Relaxed structures: InSbSTe2

In a sheet of InSbSTe2, every Sb atom was replaced by Al, As or Bi. Each began in the structure of InSbSTe2, and the atoms and the in-plane lattice relaxed within its symmetry.

A sheet of InSbSTe2, unstable to distortion according to a learned potential, relaxed in PBE (GPAW):
5
Lattice="4.1964 0 0 -2.0982 3.6342 0 0 0 19.7527" pbc="T T F"
Te 0 2.423 6.461
In 2.098 1.211 7.991
Te 0 0 9.999
Sb 0 2.423 12.041
S 2.098 1.211 13.287

A sheet of InAlSTe2, relaxed in PBE (GPAW):
5
Lattice="3.9238 0 0 -1.9619 3.3981 0 0 0 19.6059" pbc="T T F"
Te 0 2.265 6.29
In 1.962 1.133 8.03
Te 0 0 10.09
Al 0 2.265 12.011
S 1.962 1.133 12.978

A sheet of InAsSTe2, unstable to distortion according to a learned potential, relaxed in PBE (GPAW):
5
Lattice="4.0652 0 0 -2.0326 3.5206 0 0 0 19.651" pbc="T T F"
Te 0 2.347 6.413
In 2.033 1.174 8.018
Te 0 0 10.077
As 0 2.347 11.941
S 2.033 1.174 13.065

A sheet of InAsSTe2, held on the lattice of InSbSTe2, relaxed in PBE (GPAW):
5
Lattice="4.197 0 0 -2.0985 3.6347 0 0 0 19.7527" pbc="T T F"
Te 0 2.423 6.577
In 2.098 1.212 8.106
Te 0 0 10.144
As 0 2.423 11.949
S 2.098 1.212 13.004
